Relaxed structures: InGa2AsSb2

One point defect at a time was put into InGa2AsSb2: Sb-on-As antisite; As-on-In antisite; As interstitial. The perfect cell has 24 atoms. Its lattice was held, and the atoms relaxed.

InGa2AsSb2 (P3m1), relaxed in PBEsol (VASP):
{"group": "P3m1", "cell": {"a": 4.316, "c": 10.634}, "sites": [["As", "1a", 0, 0, 0.7377], ["Ga", "1b", "1/3", "2/3", 0.3398], ["Ga", "1c", "2/3", "1/3", 0.6728], ["In", "1a", 0, 0, 0.9849], ["Sb", "1b", "1/3", "2/3", 0.0922], ["Sb", "1c", "2/3", "1/3", 0.4227]]}

A neutral Sb-on-As antisite in InGa2AsSb2 (P3m1), 24-atom cell, relaxed in PBEsol (VASP):
{"group": "P3m1", "cell": {"a": 8.633, "c": 10.634}, "sites": [["As", "3d", 0.3328, 0.1664, 0.2633], ["Ga", "1a", 0, 0, 0.6665], ["Ga", "1c", "2/3", "1/3", 0.3277], ["Ga", "3d", 0.1603, 0.3206, 0.3308], ["Ga", "3d", 0.5007, 0.0014, 0.658], ["In", "1b", "1/3", "2/3", 0.9989], ["In", "3d", 0.3333, 0.1667, 0.0165], ["Sb", "1a", 0, 0, 0.9122], ["Sb", "1b", "1/3", "2/3", 0.2598], ["Sb", "1c", "2/3", "1/3", 0.5751], ["Sb", "3d", 0.1651, 0.3303, 0.5798], ["Sb", "3d", 0.5027, 0.0053, 0.9049]]}

A neutral As-on-In antisite in InGa2AsSb2 (P3m1), 24-atom cell, relaxed in PBEsol (VASP):
{"group": "P3m1", "cell": {"a": 8.633, "c": 10.634}, "sites": [["As", "1b", "1/3", "2/3", 0.0136], ["As", "1b", "1/3", "2/3", 0.2669], ["As", "3d", 0.3335, 0.1668, 0.2642], ["Ga", "1a", 0, 0, 0.6599], ["Ga", "1c", "2/3", "1/3", 0.3281], ["Ga", "3d", 0.0021, 0.5011, 0.6579], ["Ga", "3d", 0.1669, 0.3337, 0.3257], ["In", "3d", 0.3303, 0.1651, 0.0175], ["Sb", "1a", 0, 0, 0.907], ["Sb", "1c", "2/3", "1/3", 0.5794], ["Sb", "3d", 0.0036, 0.5018, 0.9071], ["Sb", "3d", 0.1661, 0.3323, 0.5759]]}

A neutral As interstitial in InGa2AsSb2 (P3m1), 24-atom cell, relaxed in PBEsol (VASP):
25
Lattice="8.6327 0 0 -4.3163 7.4761 0 0 0 10.6343" pbc="T T T"
In 4.397 0.023 0.15
In 6.561 3.512 0.161
In 2.016 3.783 0.221
As 0.291 1.298 2.078
As 6.508 3.603 2.798
As 2.255 3.851 2.826
As -0.006 7.361 2.751
Ga 2.386 1.353 3.326
Ga 0.019 4.903 3.485
Ga 4.417 4.863 3.519
Ga 6.237 1.147 3.678
As 4.003 7.256 3.859
Sb 2.009 1.172 5.996
Sb -0.019 5.043 6.093
Sb 4.252 4.84 6.196
Sb 6.269 1.303 6.302
Ga -0.093 2.541 6.845
Ga -2.24 6.17 6.954
Ga 2.165 6.238 7.017
Ga 4.058 2.408 7.172
Sb 0.065 2.398 9.443
Sb -1.883 5.995 9.555
Sb 2.256 6.253 9.658
Sb 4.201 2.538 9.762
In -4.011 7.336 10.556
